Trigonal Ag3Ir2Co5 from first principles

This crystal was modelled from Ru3Ir2Co5 (P3m1; itself made from Ru by substitution) by replacing Ru by Ag.

How was it computed?
We optimised the atoms and lattice with plane-wave PBEsol in VASP, keeping the symmetry. We then ran r2SCAN (Quantum ESPRESSO) and v2-sregTM (VASP) on the result. For comparison we relaxed it with the machine-learned potential PET-OMat-S.

Computing times, on virtual CPUs of a shared Intel Xeon server
Method | k-points | One run
PBEsol (VASP) | 13×13×2 | not given
r2SCAN (Quantum ESPRESSO) | 13×13×2 | 12 min on 16 CPUs
v2-sregTM (VASP) | 13×13×2 | not given
PET-OMat-S | n/a | under 1 s on 1 CPU
PBEsol+DMFT (w2dynamics) | 18×18×2 | not given
One run is the wall time to compute the 10-atom cell from scratch, at fixed geometry with those k-points, plus any analysis of its bands, orbitals and charges, which differs between methods. DMFT's k-points and times are for primitive cells, which can have fewer atoms, and one run covers its bands and all the iterations of its loop.

v2-sregTM is a simplified and regularised form of Tao and Mo's meta-GGA. The density of states is a broadened average over interpolated bands, and can be 20% or more from the value at the Fermi level itself. The spins were started parallel, and another order may lie lower.

Where are the atoms?
The crystal is trigonal (P3m1). Its primitive cell in POSCAR format:
Ag3Ir2Co5
1.0
2.6549 0 0
-1.3274 2.2992 0
0 0 21.532
Co Ag Ir
5 3 2
Direct
0.3333 0.6667 0.0614
0.6667 0.3333 0.149
0.6667 0.3333 0.3407
0.3333 0.6667 0.4257
0.6667 0.3333 0.9763
0.6667 0.3333 0.5303
0.6667 0.3333 0.7567
0.3333 0.6667 0.8717
0.3333 0.6667 0.2445
0.3333 0.6667 0.6436

What is known of its stability?
At 0 K, PET-OMat-S finds no imaginary vibration at the zone centre. In PBEsol it is unstable against its elements.

What does the calculation predict?
Formation energy (eV/atom): PBEsol gives 0.232, PET-OMat-S gives 0.210
Spin moment per atom (μB): PBEsol gives 0.83, r2SCAN gives 1.09, v2-sregTM gives 0.92
Volume per atom (Å³): PBEsol gives 13.14, PET-OMat-S gives 13.78
Bulk modulus (GPa): PET-OMat-S gives 168
Density of states at E_F (states/eV per atom): PBEsol gives 0.99, r2SCAN gives 0.71, v2-sregTM gives 0.87

It has no band gap in PBEsol, and the states at the Fermi level are mainly Co d and Ir d. Dynamical mean-field theory (PBEsol+DMFT in w2dynamics; U = 7.3 eV and J = 0.88 eV on Co d) describes the paramagnet at 600 K. Such results depend on U and J. The paramagnet is a metal whose quasiparticles are damped, so its mass enhancement is rough. It has a mass enhancement of 2.3 and unscreened d moments of up to 1.0 μB.